Relaxed structures: Cs4Cl3Br

In Cs4Cl3Br, every Cs atom was replaced by Na, K, Rb or Tl. Each began in the structure of Cs4Cl3Br, and the atoms and the lattice relaxed within its symmetry.

Tl4Cl3Br (Pmmm), unstable to distortion according to a learned potential, relaxed in LDA (VASP):
{"group": "Pmmm", "cell": {"a": 3.746, "b": 5.287, "c": 10.539}, "sites": [["Br", "1b", 0.5, 0, 0], ["Cl", "1d", 0.5, 0, 0.5], ["Cl", "2t", 0.5, 0.5, 0.253], ["Tl", "1e", 0, 0.5, 0], ["Tl", "1g", 0, 0.5, 0.5], ["Tl", "2q", 0, 0, 0.2577]]}

Rb4Cl3Br (Pmmm), held on the lattice of Cs4Cl3Br, relaxed in LDA (VASP):
{"group": "Pmmm", "cell": {"a": 4.021, "b": 5.697, "c": 11.358}, "sites": [["Br", "1b", 0.5, 0, 0], ["Cl", "1d", 0.5, 0, 0.5], ["Cl", "2t", 0.5, 0.5, 0.2555], ["Rb", "1e", 0, 0.5, 0], ["Rb", "1g", 0, 0.5, 0.5], ["Rb", "2q", 0, 0, 0.2591]]}
